Relaxed structures: Pb2MgSnTe4

Biaxial strain was applied to Pb2MgSnTe4 in the (11-20) plane. Positive strain is tensile. The atoms and the rest of the lattice relaxed, so that the only stress is the imposed one.

Pb2MgSnTe4 (R3m), relaxed in HSE06 (our DFT code):
{"group": "R3m", "cell": {"a": 4.482, "c": 43.968}, "sites": [["Mg", "3a", 0, 0, 0.6245], ["Pb", "3a", 0, 0, 0.1264], ["Pb", "3a", 0, 0, 0.3719], ["Sn", "3a", 0, 0, 0.8786], ["Te", "3a", 0, 0, 0.2539], ["Te", "3a", 0, 0, 0.5034], ["Te", "3a", 0, 0, 0.7485], ["Te", "3a", 0, 0, 0.9928]]}

Pb2MgSnTe4 (R3m), relaxed in LDA (CP2K):
{"group": "R3m", "cell": {"a": 4.41, "c": 43.054}, "sites": [["Mg", "3a", 0, 0, 0.3758], ["Pb", "3a", 0, 0, 0.6275], ["Pb", "3a", 0, 0, 0.8741], ["Sn", "3a", 0, 0, 0.1225], ["Te", "3a", 0, 0, 0.0054], ["Te", "3a", 0, 0, 0.2509], ["Te", "3a", 0, 0, 0.4972], ["Te", "3a", 0, 0, 0.7466]]}

Pb2MgSnTe4 (R3m), -2% biaxial strain in the (11-20) plane, relaxed in HSE06 (our DFT code):
{"group": "Cm", "cell": {"a": 7.607, "b": 4.557, "c": 14.588, "beta": 100.01}, "sites": [["Mg", "2a", 0.1231, 0.5, 0.8732], ["Pb", "2a", 0.126, 0, 0.3791], ["Pb", "2a", 0.3695, 0, 0.1153], ["Sn", "2a", 0.3791, 0.5, 0.6356], ["Te", "2a", 0.0064, 0.5, 0.5106], ["Te", "2a", 0.2475, 0.5, 0.2458], ["Te", "2a", 0.2609, 0, 0.7619], ["Te", "2a", 0.4876, 0.5, 0.9786]]}

Pb2MgSnTe4 (R3m), -2% biaxial strain in the (11-20) plane, relaxed in PBEsol (our DFT code):
{"group": "Cm", "cell": {"a": 7.542, "b": 4.518, "c": 14.428, "beta": 100.03}, "sites": [["Mg", "2a", 0.1235, 0.5, 0.8725], ["Pb", "2a", 0.1262, 0, 0.3788], ["Pb", "2a", 0.3695, 0, 0.1153], ["Sn", "2a", 0.3801, 0.5, 0.6348], ["Te", "2a", 0.0056, 0.5, 0.5109], ["Te", "2a", 0.2475, 0.5, 0.2464], ["Te", "2a", 0.2592, 0, 0.7621], ["Te", "2a", 0.4885, 0.5, 0.9792]]}

Pb2MgSnTe4 (R3m), -2% biaxial strain in the (11-20) plane, relaxed in r2SCAN (our DFT code):
{"group": "Cm", "cell": {"a": 7.621, "b": 4.567, "c": 14.659, "beta": 99.98}, "sites": [["Mg", "2a", 0.1232, 0.5, 0.8731], ["Pb", "2a", 0.126, 0, 0.379], ["Pb", "2a", 0.3694, 0, 0.1156], ["Sn", "2a", 0.3794, 0.5, 0.635], ["Te", "2a", 0.0063, 0.5, 0.5105], ["Te", "2a", 0.2474, 0.5, 0.2461], ["Te", "2a", 0.2609, 0, 0.762], ["Te", "2a", 0.4874, 0.5, 0.9788]]}

Pb2MgSnTe4 (R3m), -2% biaxial strain in the (11-20) plane, relaxed in LDA (CP2K):
{"group": "Cm", "cell": {"a": 7.486, "b": 4.48, "c": 14.281, "beta": 100.06}, "sites": [["Mg", "2a", 0.124, 0.5, 0.8729], ["Pb", "2a", 0.1258, 0, 0.3776], ["Pb", "2a", 0.3707, 0, 0.1174], ["Sn", "2a", 0.3788, 0.5, 0.6326], ["Te", "2a", 0.0047, 0.5, 0.5084], ["Te", "2a", 0.2477, 0.5, 0.2471], ["Te", "2a", 0.2586, 0, 0.7605], ["Te", "2a", 0.4897, 0.5, 0.9835]]}

Pb2MgSnTe4 (R3m), -1% biaxial strain in the (11-20) plane, relaxed in HSE06 (our DFT code):
{"group": "Cm", "cell": {"a": 7.685, "b": 4.519, "c": 14.737, "beta": 100.01}, "sites": [["Mg", "2a", 0.1235, 0.5, 0.8733], ["Pb", "2a", 0.126, 0, 0.3792], ["Pb", "2a", 0.3706, 0, 0.1154], ["Sn", "2a", 0.3784, 0.5, 0.6356], ["Te", "2a", 0.0052, 0.5, 0.5104], ["Te", "2a", 0.2482, 0.5, 0.2458], ["Te", "2a", 0.258, 0, 0.7619], ["Te", "2a", 0.4902, 0.5, 0.9785]]}

Pb2MgSnTe4 (R3m), -1% biaxial strain in the (11-20) plane, relaxed in PBEsol (our DFT code):
{"group": "Cm", "cell": {"a": 7.619, "b": 4.48, "c": 14.576, "beta": 100.03}, "sites": [["Mg", "2a", 0.1238, 0.5, 0.8725], ["Pb", "2a", 0.1262, 0, 0.3788], ["Pb", "2a", 0.3707, 0, 0.1154], ["Sn", "2a", 0.3791, 0.5, 0.6348], ["Te", "2a", 0.0046, 0.5, 0.5107], ["Te", "2a", 0.2481, 0.5, 0.2464], ["Te", "2a", 0.2568, 0, 0.7621], ["Te", "2a", 0.4907, 0.5, 0.9793]]}

Pb2MgSnTe4 (R3m), -1% biaxial strain in the (11-20) plane, relaxed in r2SCAN (our DFT code):
{"group": "Cm", "cell": {"a": 7.699, "b": 4.529, "c": 14.809, "beta": 99.98}, "sites": [["Mg", "2a", 0.1236, 0.5, 0.8732], ["Pb", "2a", 0.1261, 0, 0.379], ["Pb", "2a", 0.3707, 0, 0.1157], ["Sn", "2a", 0.3785, 0.5, 0.635], ["Te", "2a", 0.0051, 0.5, 0.5103], ["Te", "2a", 0.2481, 0.5, 0.246], ["Te", "2a", 0.2579, 0, 0.762], ["Te", "2a", 0.49, 0.5, 0.9788]]}

Pb2MgSnTe4 (R3m), -1% biaxial strain in the (11-20) plane, relaxed in LDA (CP2K):
{"group": "Cm", "cell": {"a": 7.563, "b": 4.445, "c": 14.427, "beta": 100.06}, "sites": [["Mg", "2a", 0.1242, 0.5, 0.8731], ["Pb", "2a", 0.1258, 0, 0.3776], ["Pb", "2a", 0.3717, 0, 0.1175], ["Sn", "2a", 0.378, 0.5, 0.6326], ["Te", "2a", 0.0038, 0.5, 0.5082], ["Te", "2a", 0.2484, 0.5, 0.2471], ["Te", "2a", 0.2563, 0, 0.7604], ["Te", "2a", 0.492, 0.5, 0.9836]]}

Pb2MgSnTe4 (R3m), +1% biaxial strain in the (11-20) plane, relaxed in HSE06 (our DFT code):
{"group": "Cm", "cell": {"a": 7.84, "b": 4.443, "c": 15.034, "beta": 100.01}, "sites": [["Mg", "2a", 0.1311, 0.5, 0.8761], ["Pb", "2a", 0.1289, 0, 0.3806], ["Pb", "2a", 0.3752, 0, 0.1171], ["Sn", "2a", 0.3826, 0.5, 0.6365], ["Te", "2a", 0.2439, 0, 0.7597], ["Te", "2a", 0.2463, 0.5, 0.2444], ["Te", "2a", 0.4944, 0.5, 0.977], ["Te", "2a", 0.4977, 0, 0.5086]]}

Pb2MgSnTe4 (R3m), +1% biaxial strain in the (11-20) plane, relaxed in PBEsol (our DFT code):
{"group": "Cm", "cell": {"a": 7.773, "b": 4.408, "c": 14.87, "beta": 100.03}, "sites": [["Mg", "2a", 0.125, 0.5, 0.8729], ["Pb", "2a", 0.1265, 0, 0.3788], ["Pb", "2a", 0.3731, 0, 0.1158], ["Sn", "2a", 0.3777, 0.5, 0.6347], ["Te", "2a", 0.0021, 0.5, 0.5103], ["Te", "2a", 0.2493, 0.5, 0.2464], ["Te", "2a", 0.2505, 0, 0.7616], ["Te", "2a", 0.4957, 0.5, 0.9795]]}

Pb2MgSnTe4 (R3m), +1% biaxial strain in the (11-20) plane, relaxed in r2SCAN (our DFT code):
{"group": "Cm", "cell": {"a": 7.854, "b": 4.452, "c": 15.108, "beta": 99.98}, "sites": [["Mg", "2a", 0.1308, 0.5, 0.876], ["Pb", "2a", 0.1287, 0, 0.3804], ["Pb", "2a", 0.3751, 0, 0.1173], ["Sn", "2a", 0.3824, 0.5, 0.636], ["Te", "2a", 0.2443, 0, 0.7598], ["Te", "2a", 0.2464, 0.5, 0.2446], ["Te", "2a", 0.4943, 0.5, 0.9772], ["Te", "2a", 0.4979, 0, 0.5086]]}

Pb2MgSnTe4 (R3m), +2% biaxial strain in the (11-20) plane, relaxed in HSE06 (our DFT code):
{"group": "Cm", "cell": {"a": 7.917, "b": 4.405, "c": 15.183, "beta": 100.01}, "sites": [["Mg", "2a", 0.1463, 0.5, 0.8805], ["Pb", "2a", 0.128, 0, 0.3825], ["Pb", "2a", 0.3797, 0, 0.1195], ["Sn", "2a", 0.3809, 0.5, 0.6374], ["Te", "2a", 0.0004, 0, 0.9751], ["Te", "2a", 0.2307, 0, 0.7562], ["Te", "2a", 0.2445, 0.5, 0.2426], ["Te", "2a", 0.4894, 0, 0.5061]]}

Pb2MgSnTe4 (R3m), +2% biaxial strain in the (11-20) plane, relaxed in PBEsol (our DFT code):
{"group": "Cm", "cell": {"a": 7.85, "b": 4.374, "c": 15.017, "beta": 100.03}, "sites": [["Mg", "2a", 0.1276, 0.5, 0.8739], ["Pb", "2a", 0.1275, 0, 0.3792], ["Pb", "2a", 0.375, 0, 0.1164], ["Sn", "2a", 0.3785, 0.5, 0.6349], ["Te", "2a", 0.2452, 0, 0.7607], ["Te", "2a", 0.249, 0.5, 0.246], ["Te", "2a", 0.4976, 0.5, 0.9793], ["Te", "2a", 0.4995, 0, 0.5096]]}

Pb2MgSnTe4 (R3m), +2% biaxial strain in the (11-20) plane, relaxed in r2SCAN (our DFT code):
{"group": "Cm", "cell": {"a": 7.932, "b": 4.412, "c": 15.258, "beta": 99.98}, "sites": [["Mg", "2a", 0.1476, 0.5, 0.8807], ["Pb", "2a", 0.1277, 0, 0.3824], ["Pb", "2a", 0.3799, 0, 0.1198], ["Sn", "2a", 0.3809, 0.5, 0.6369], ["Te", "2a", 0.001, 0, 0.9752], ["Te", "2a", 0.2296, 0, 0.7562], ["Te", "2a", 0.2445, 0.5, 0.2428], ["Te", "2a", 0.4887, 0, 0.506]]}

Pb2MgSnTe4 (R3m), +2% biaxial strain in the (11-20) plane, other dimensions held, relaxed in HSE06 (our DFT code):
{"group": "Cm", "cell": {"a": 7.917, "b": 4.481, "c": 15.183, "beta": 100.01}, "sites": [["Mg", "2a", 0.1428, 0.5, 0.8812], ["Pb", "2a", 0.1274, 0, 0.3834], ["Pb", "2a", 0.3771, 0, 0.1203], ["Sn", "2a", 0.3822, 0.5, 0.6381], ["Te", "2a", 0.2358, 0, 0.7554], ["Te", "2a", 0.2445, 0.5, 0.2419], ["Te", "2a", 0.4918, 0, 0.5055], ["Te", "2a", 0.4984, 0.5, 0.9741]]}

Pb2MgSnTe4 (R3m), +2% biaxial strain in the (11-20) plane, other dimensions held, relaxed in PBEsol (our DFT code):
{"group": "Cm", "cell": {"a": 7.85, "b": 4.443, "c": 15.017, "beta": 100.03}, "sites": [["Mg", "2a", 0.1262, 0.5, 0.8736], ["Pb", "2a", 0.1269, 0, 0.3791], ["Pb", "2a", 0.3737, 0, 0.1165], ["Sn", "2a", 0.3784, 0.5, 0.6347], ["Te", "2a", 0.0011, 0.5, 0.5096], ["Te", "2a", 0.2488, 0, 0.7609], ["Te", "2a", 0.2489, 0.5, 0.2461], ["Te", "2a", 0.4961, 0.5, 0.9795]]}

Pb2MgSnTe4 (R3m), +2% biaxial strain in the (11-20) plane, other dimensions held, relaxed in r2SCAN (our DFT code):
{"group": "Cm", "cell": {"a": 7.932, "b": 4.49, "c": 15.258, "beta": 99.98}, "sites": [["Mg", "2a", 0.1444, 0.5, 0.8815], ["Pb", "2a", 0.1271, 0, 0.3832], ["Pb", "2a", 0.3773, 0, 0.1206], ["Sn", "2a", 0.3825, 0.5, 0.6374], ["Te", "2a", 0.2345, 0, 0.7555], ["Te", "2a", 0.2443, 0.5, 0.2421], ["Te", "2a", 0.4909, 0, 0.5054], ["Te", "2a", 0.499, 0.5, 0.9743]]}

Pb2MgSnTe4 (R3m), +2% biaxial strain in the (11-20) plane, other dimensions held, relaxed in LDA (CP2K):
{"group": "Cm", "cell": {"a": 7.792, "b": 4.411, "c": 14.864, "beta": 100.06}, "sites": [["Mg", "2a", 0.1341, 0.5, 0.8775], ["Pb", "2a", 0.1287, 0, 0.3795], ["Pb", "2a", 0.3769, 0, 0.12], ["Sn", "2a", 0.3805, 0.5, 0.6336], ["Te", "2a", 0.2422, 0, 0.757], ["Te", "2a", 0.2458, 0.5, 0.2451], ["Te", "2a", 0.4957, 0, 0.5054], ["Te", "2a", 0.4962, 0.5, 0.9819]]}
